Relaxed structures: W2Fe6SiGe3

Biaxial strain was applied to W2Fe6SiGe3 in the (001) plane. Positive strain is tensile. The atoms and the rest of the lattice relaxed, so that the only stress is the imposed one.

W2Fe6SiGe3 (I4mm), -2.4% biaxial strain in the (001) plane, relaxed in r2SCAN (VASP):
{"group": "I4mm", "cell": {"a": 3.834, "c": 18.663}, "sites": [["Fe", "4b", 0, 0.5, 0.0958], ["Fe", "4b", 0, 0.5, 0.252], ["Fe", "4b", 0, 0.5, 0.4023], ["Ge", "2a", 0, 0, 0.1711], ["Ge", "2a", 0, 0, 0.3294], ["Ge", "2a", 0, 0, 0.6717], ["Si", "2a", 0, 0, 0.8298], ["W", "2a", 0, 0, 0.4996], ["W", "2a", 0, 0, 0.9982]]}

W2Fe6SiGe3 (I4mm), -2.4% biaxial strain in the (001) plane, relaxed in PBEsol (VASP):
{"group": "I4mm", "cell": {"a": 3.827, "c": 18.703}, "sites": [["Fe", "4b", 0, 0.5, 0.0947], ["Fe", "4b", 0, 0.5, 0.2522], ["Fe", "4b", 0, 0.5, 0.4032], ["Ge", "2a", 0, 0, 0.171], ["Ge", "2a", 0, 0, 0.3296], ["Ge", "2a", 0, 0, 0.6716], ["Si", "2a", 0, 0, 0.8301], ["W", "2a", 0, 0, 0.4994], ["W", "2a", 0, 0, 0.9982]]}

W2Fe6SiGe3 (I4mm), -1.2% biaxial strain in the (001) plane, relaxed in r2SCAN (VASP):
{"group": "I4mm", "cell": {"a": 3.881, "c": 18.453}, "sites": [["Fe", "4b", 0, 0.5, 0.0959], ["Fe", "4b", 0, 0.5, 0.2519], ["Fe", "4b", 0, 0.5, 0.4023], ["Ge", "2a", 0, 0, 0.1708], ["Ge", "2a", 0, 0, 0.3295], ["Ge", "2a", 0, 0, 0.6716], ["Si", "2a", 0, 0, 0.8299], ["W", "2a", 0, 0, 0.4998], ["W", "2a", 0, 0, 0.9982]]}

W2Fe6SiGe3 (I4mm), -1.2% biaxial strain in the (001) plane, relaxed in PBEsol (VASP):
{"group": "I4mm", "cell": {"a": 3.875, "c": 18.455}, "sites": [["Fe", "4b", 0, 0.5, 0.0949], ["Fe", "4b", 0, 0.5, 0.252], ["Fe", "4b", 0, 0.5, 0.4032], ["Ge", "2a", 0, 0, 0.1707], ["Ge", "2a", 0, 0, 0.3297], ["Ge", "2a", 0, 0, 0.6714], ["Si", "2a", 0, 0, 0.8302], ["W", "2a", 0, 0, 0.4997], ["W", "2a", 0, 0, 0.9981]]}

W2Fe6SiGe3 (I4mm), +1.2% biaxial strain in the (001) plane, relaxed in r2SCAN (VASP):
{"group": "I4mm", "cell": {"a": 3.975, "c": 18.066}, "sites": [["Fe", "4b", 0, 0.5, 0.0956], ["Fe", "4b", 0, 0.5, 0.2518], ["Fe", "4b", 0, 0.5, 0.4028], ["Ge", "2a", 0, 0, 0.1703], ["Ge", "2a", 0, 0, 0.3298], ["Ge", "2a", 0, 0, 0.6713], ["Si", "2a", 0, 0, 0.8301], ["W", "2a", 0, 0, 0.5], ["W", "2a", 0, 0, 0.9981]]}

W2Fe6SiGe3 (I4mm), +1.2% biaxial strain in the (001) plane, relaxed in PBEsol (VASP):
{"group": "I4mm", "cell": {"a": 3.969, "c": 18.043}, "sites": [["Fe", "4b", 0, 0.5, 0.0949], ["Fe", "4b", 0, 0.5, 0.2518], ["Fe", "4b", 0, 0.5, 0.4034], ["Ge", "2a", 0, 0, 0.17], ["Ge", "2a", 0, 0, 0.3301], ["Ge", "2a", 0, 0, 0.671], ["Si", "2a", 0, 0, 0.8305], ["W", "2a", 0, 0, 0.5], ["W", "2a", 0, 0, 0.9981]]}

W2Fe6SiGe3 (I4mm), +2.4% biaxial strain in the (001) plane, relaxed in r2SCAN (VASP):
{"group": "I4mm", "cell": {"a": 4.022, "c": 17.885}, "sites": [["Fe", "4b", 0, 0.5, 0.0953], ["Fe", "4b", 0, 0.5, 0.2518], ["Fe", "4b", 0, 0.5, 0.4031], ["Ge", "2a", 0, 0, 0.1699], ["Ge", "2a", 0, 0, 0.33], ["Ge", "2a", 0, 0, 0.6712], ["Si", "2a", 0, 0, 0.8303], ["W", "2a", 0, 0, 0.5001], ["W", "2a", 0, 0, 0.9981]]}

W2Fe6SiGe3 (I4mm), +2.4% biaxial strain in the (001) plane, relaxed in PBEsol (VASP):
{"group": "I4mm", "cell": {"a": 4.016, "c": 17.848}, "sites": [["Fe", "4b", 0, 0.5, 0.0947], ["Fe", "4b", 0, 0.5, 0.2518], ["Fe", "4b", 0, 0.5, 0.4037], ["Ge", "2a", 0, 0, 0.1697], ["Ge", "2a", 0, 0, 0.3302], ["Ge", "2a", 0, 0, 0.6709], ["Si", "2a", 0, 0, 0.8306], ["W", "2a", 0, 0, 0.5], ["W", "2a", 0, 0, 0.9981]]}

W2Fe6SiGe3 (I4mm), +2.4% biaxial strain in the (001) plane, other dimensions held, relaxed in r2SCAN (VASP):
{"group": "I4mm", "cell": {"a": 4.022, "c": 18.256}, "sites": [["Fe", "4b", 0, 0.5, 0.0952], ["Fe", "4b", 0, 0.5, 0.252], ["Fe", "4b", 0, 0.5, 0.4031], ["Ge", "2a", 0, 0, 0.17], ["Ge", "2a", 0, 0, 0.33], ["Ge", "2a", 0, 0, 0.6711], ["Si", "2a", 0, 0, 0.8304], ["W", "2a", 0, 0, 0.5], ["W", "2a", 0, 0, 0.9979]]}

W2Fe6SiGe3 (I4mm), +2.4% biaxial strain in the (001) plane, other dimensions held, relaxed in PBEsol (VASP):
{"group": "I4mm", "cell": {"a": 4.016, "c": 18.238}, "sites": [["Fe", "4b", 0, 0.5, 0.0946], ["Fe", "4b", 0, 0.5, 0.252], ["Fe", "4b", 0, 0.5, 0.4037], ["Ge", "2a", 0, 0, 0.1698], ["Ge", "2a", 0, 0, 0.3302], ["Ge", "2a", 0, 0, 0.6708], ["Si", "2a", 0, 0, 0.8308], ["W", "2a", 0, 0, 0.5], ["W", "2a", 0, 0, 0.9979]]}
